Relaxed structures: SrBi2Al2O7

In SrBi2Al2O7, one Bi atom in 8 was replaced by Si, Sn or Pb. All runs used one cell of 48 atoms, in which the atoms and the lattice relaxed.

SrBi2Al2O7 (R32), relaxed in HSE06:
{"group": "R32", "cell": {"a": 5.437, "c": 23.486}, "sites": [["Al", "6c", 0, 0, 0.4258], ["Bi", "6c", 0, 0, 0.2187], ["O", "3b", 0, 0, 0.5], ["O", "18f", 0.0096, 0.379, 0.0683], ["Sr", "3a", 0, 0, 0]]}

Si substituting for Bi in SrBi2Al2O7 (R32), 1 in 8, spin-polarized, relaxed in HSE06:
{"group": "R3", "cell": {"a": 10.804, "c": 23.496}, "sites": [["Al", "3a", 0, 0, 0.4271], ["Al", "3a", 0, 0, 0.5751], ["Al", "9b", 0.0072, 0.4992, 0.4273], ["Al", "9b", 0.166, 0.8319, 0.908], ["Bi", "3a", 0, 0, 0.2196], ["Bi", "9b", 0.0016, 0.5061, 0.7817], ["Bi", "9b", 0.1675, 0.8322, 0.5512], ["O", "3a", 0, 0, 0.5011], ["O", "9b", 0.0046, 0.8159, 0.932], ["O", "9b", 0.0053, 0.3167, 0.9311], ["O", "9b", 0.0191, 0.3513, 0.7363], ["O", "9b", 0.0193, 0.8559, 0.5991], ["O", "9b", 0.0293, 0.8733, 0.7367], ["O", "9b", 0.1419, 0.678, 0.7326], ["O", "9b", 0.1604, 0.148, 0.4033], ["O", "9b", 0.1658, 0.824, 0.834], ["O", "9b", 0.1706, 0.1486, 0.2668], ["Si", "3a", 0, 0, 0.7583], ["Sr", "3a", 0, 0, 0.9994], ["Sr", "9b", 0.0013, 0.5001, 0.9995]]}

Si substituting for Bi in SrBi2Al2O7 (R32), 1 in 8, spin-polarized, relaxed in PBEsol:
{"group": "R3", "cell": {"a": 10.768, "c": 23.335}, "sites": [["Al", "3a", 0, 0, 0.4275], ["Al", "3a", 0, 0, 0.5769], ["Al", "9b", 0.0064, 0.5003, 0.4263], ["Al", "9b", 0.1653, 0.8309, 0.9083], ["Bi", "3a", 0, 0, 0.2195], ["Bi", "9b", 0.0032, 0.507, 0.7829], ["Bi", "9b", 0.1663, 0.832, 0.5498], ["O", "3a", 0, 0, 0.5022], ["O", "9b", 0.0041, 0.8186, 0.932], ["O", "9b", 0.0057, 0.3204, 0.9301], ["O", "9b", 0.0164, 0.3477, 0.7364], ["O", "9b", 0.0178, 0.8535, 0.6006], ["O", "9b", 0.0255, 0.8697, 0.7361], ["O", "9b", 0.1434, 0.6767, 0.7307], ["O", "9b", 0.1606, 0.151, 0.4038], ["O", "9b", 0.1614, 0.8155, 0.8336], ["O", "9b", 0.1705, 0.1502, 0.2685], ["Si", "3a", 0, 0, 0.7582], ["Sr", "3a", 0, 0, 0.9991], ["Sr", "9b", 0.0016, 0.5, 0.9998]]}

Si substituting for Bi in SrBi2Al2O7 (R32), 1 in 8, spin-polarized, relaxed in r2SCAN:
{"group": "R3", "cell": {"a": 10.795, "c": 23.376}, "sites": [["Al", "3a", 0, 0, 0.4266], ["Al", "3a", 0, 0, 0.5754], ["Al", "9b", 0.0071, 0.4996, 0.4269], ["Al", "9b", 0.1657, 0.8315, 0.9085], ["Bi", "3a", 0, 0, 0.2189], ["Bi", "9b", 0.0016, 0.5059, 0.7826], ["Bi", "9b", 0.1677, 0.3358, 0.5503], ["O", "3a", 0, 0, 0.501], ["O", "9b", 0.0043, 0.8163, 0.9324], ["O", "9b", 0.0056, 0.3177, 0.9312], ["O", "9b", 0.0184, 0.3502, 0.7362], ["O", "9b", 0.0196, 0.8558, 0.5993], ["O", "9b", 0.0285, 0.8726, 0.7363], ["O", "9b", 0.1421, 0.6776, 0.7322], ["O", "9b", 0.1605, 0.1488, 0.4031], ["O", "9b", 0.1647, 0.823, 0.834], ["O", "9b", 0.1705, 0.1494, 0.2672], ["Si", "3a", 0, 0, 0.7583], ["Sr", "3a", 0, 0, 0.9998], ["Sr", "9b", 0.0002, 0.5, 0.9996]]}

Sn substituting for Bi in SrBi2Al2O7 (R32), 1 in 8, spin-polarized, relaxed in HSE06:
{"group": "R3", "cell": {"a": 10.879, "c": 23.483}, "sites": [["Al", "3a", 0, 0, 0.427], ["Al", "3a", 0, 0, 0.5753], ["Al", "9b", 0.1665, 0.8315, 0.7596], ["Al", "9b", 0.1668, 0.3342, 0.9075], ["Bi", "3a", 0, 0, 0.2192], ["Bi", "9b", 0.0007, 0.5012, 0.2186], ["Bi", "9b", 0.0015, 0.4997, 0.7814], ["O", "3a", 0, 0, 0.5011], ["O", "9b", 0.0043, 0.3148, 0.9313], ["O", "9b", 0.0055, 0.8156, 0.9309], ["O", "9b", 0.0177, 0.8557, 0.5993], ["O", "9b", 0.02, 0.8459, 0.736], ["O", "9b", 0.0234, 0.3502, 0.7352], ["O", "9b", 0.148, 0.6704, 0.7342], ["O", "9b", 0.1621, 0.1422, 0.4024], ["O", "9b", 0.1694, 0.8274, 0.8335], ["O", "9b", 0.1711, 0.1465, 0.2664], ["Sn", "3a", 0, 0, 0.7702], ["Sr", "3a", 0, 0, 0.999], ["Sr", "9b", 0.0054, 0.5021, 0.9998]]}

Sn substituting for Bi in SrBi2Al2O7 (R32), 1 in 8, spin-polarized, relaxed in PBEsol:
{"group": "R3", "cell": {"a": 10.841, "c": 23.334}, "sites": [["Al", "3a", 0, 0, 0.4268], ["Al", "3a", 0, 0, 0.5765], ["Al", "9b", 0.1666, 0.8311, 0.7587], ["Al", "9b", 0.1672, 0.3346, 0.9081], ["Bi", "3a", 0, 0, 0.2186], ["Bi", "9b", 0.0012, 0.5021, 0.2175], ["Bi", "9b", 0.0022, 0.5006, 0.7824], ["O", "3a", 0, 0, 0.5017], ["O", "9b", 0.0039, 0.3175, 0.9312], ["O", "9b", 0.0053, 0.818, 0.9313], ["O", "9b", 0.0152, 0.8528, 0.6003], ["O", "9b", 0.0176, 0.8437, 0.7351], ["O", "9b", 0.0204, 0.3474, 0.7349], ["O", "9b", 0.15, 0.6698, 0.7328], ["O", "9b", 0.1622, 0.1455, 0.4024], ["O", "9b", 0.1685, 0.8235, 0.8334], ["O", "9b", 0.1708, 0.1482, 0.2676], ["Sn", "3a", 0, 0, 0.771], ["Sr", "3a", 0, 0, 0.9987], ["Sr", "9b", 0.0053, 0.5018, 0.9999]]}

Sn substituting for Bi in SrBi2Al2O7 (R32), 1 in 8, spin-polarized, relaxed in r2SCAN:
{"group": "R3", "cell": {"a": 10.87, "c": 23.366}, "sites": [["Al", "3a", 0, 0, 0.4265], ["Al", "3a", 0, 0, 0.5757], ["Al", "9b", 0.1664, 0.8316, 0.7592], ["Al", "9b", 0.1667, 0.3341, 0.908], ["Bi", "3a", 0, 0, 0.2184], ["Bi", "9b", 0.0006, 0.5013, 0.2177], ["Bi", "9b", 0.0015, 0.4998, 0.7823], ["O", "3a", 0, 0, 0.5011], ["O", "9b", 0.004, 0.3153, 0.9314], ["O", "9b", 0.0054, 0.8161, 0.9313], ["O", "9b", 0.0171, 0.855, 0.5995], ["O", "9b", 0.0196, 0.8458, 0.7356], ["O", "9b", 0.0227, 0.3496, 0.735], ["O", "9b", 0.1484, 0.6703, 0.7339], ["O", "9b", 0.1622, 0.143, 0.4022], ["O", "9b", 0.1689, 0.8272, 0.8335], ["O", "9b", 0.171, 0.1467, 0.2666], ["Sn", "3a", 0, 0, 0.7711], ["Sr", "3a", 0, 0, 0.9991], ["Sr", "9b", 0.0049, 0.5018, 0.9998]]}

Pb substituting for Bi in SrBi2Al2O7 (R32), 1 in 8, spin-polarized, relaxed in HSE06:
{"group": "R3", "cell": {"a": 10.903, "c": 23.49}, "sites": [["Al", "3a", 0, 0, 0.4268], ["Al", "3a", 0, 0, 0.5752], ["Al", "9b", 0.1663, 0.3339, 0.9075], ["Al", "9b", 0.1663, 0.8291, 0.7595], ["Bi", "3a", 0, 0, 0.219], ["Bi", "9b", 0.0012, 0.498, 0.7813], ["Bi", "9b", 0.0014, 0.5019, 0.219], ["O", "3a", 0, 0, 0.501], ["O", "9b", 0.004, 0.3141, 0.9314], ["O", "9b", 0.0056, 0.8155, 0.9309], ["O", "9b", 0.0169, 0.8555, 0.5992], ["O", "9b", 0.0175, 0.8371, 0.7349], ["O", "9b", 0.0247, 0.3501, 0.735], ["O", "9b", 0.1502, 0.6686, 0.7351], ["O", "9b", 0.1626, 0.1401, 0.4019], ["O", "9b", 0.1692, 0.8294, 0.8335], ["O", "9b", 0.1713, 0.1458, 0.266], ["Pb", "3a", 0, 0, 0.7737], ["Sr", "3a", 0, 0, 0.9994], ["Sr", "9b", 0.0069, 0.5022, 0.9998]]}

Pb substituting for Bi in SrBi2Al2O7 (R32), 1 in 8, spin-polarized, relaxed in PBEsol:
{"group": "R3", "cell": {"a": 10.864, "c": 23.306}, "sites": [["Al", "3a", 0, 0, 0.4279], ["Al", "3a", 0, 0, 0.578], ["Al", "9b", 0.1665, 0.335, 0.9074], ["Al", "9b", 0.1669, 0.829, 0.758], ["Bi", "3a", 0, 0, 0.2186], ["Bi", "9b", 0.0037, 0.4999, 0.7821], ["Bi", "9b", 0.004, 0.5034, 0.2176], ["O", "3a", 0, 0, 0.5029], ["O", "9b", 0.0033, 0.3166, 0.9313], ["O", "9b", 0.0059, 0.8193, 0.9292], ["O", "9b", 0.0145, 0.8351, 0.7357], ["O", "9b", 0.0149, 0.8527, 0.6014], ["O", "9b", 0.0217, 0.3479, 0.734], ["O", "9b", 0.1513, 0.6683, 0.7322], ["O", "9b", 0.1623, 0.1435, 0.4029], ["O", "9b", 0.1713, 0.1476, 0.2676], ["O", "9b", 0.1738, 0.8251, 0.8328], ["Pb", "3a", 0, 0, 0.7773], ["Sr", "3a", 0, 0, 0.9974], ["Sr", "9b", 0.0073, 0.5025, 0.0006]]}

Pb substituting for Bi in SrBi2Al2O7 (R32), 1 in 8, spin-polarized, relaxed in r2SCAN:
{"group": "R3", "cell": {"a": 10.892, "c": 23.358}, "sites": [["Al", "3a", 0, 0, 0.4266], ["Al", "3a", 0, 0, 0.576], ["Al", "9b", 0.1662, 0.334, 0.9077], ["Al", "9b", 0.1665, 0.8295, 0.7589], ["Bi", "3a", 0, 0, 0.2182], ["Bi", "9b", 0.0015, 0.4986, 0.7822], ["Bi", "9b", 0.0017, 0.5021, 0.2179], ["O", "3a", 0, 0, 0.5012], ["O", "9b", 0.0037, 0.3146, 0.9315], ["O", "9b", 0.0056, 0.8163, 0.9308], ["O", "9b", 0.0166, 0.8549, 0.5997], ["O", "9b", 0.0171, 0.8375, 0.7349], ["O", "9b", 0.0239, 0.3499, 0.7346], ["O", "9b", 0.1505, 0.6687, 0.7345], ["O", "9b", 0.1625, 0.1412, 0.4019], ["O", "9b", 0.1699, 0.8293, 0.8333], ["O", "9b", 0.1713, 0.1462, 0.2663], ["Pb", "3a", 0, 0, 0.7764], ["Sr", "3a", 0, 0, 0.999], ["Sr", "9b", 0.0063, 0.5018, 0]]}
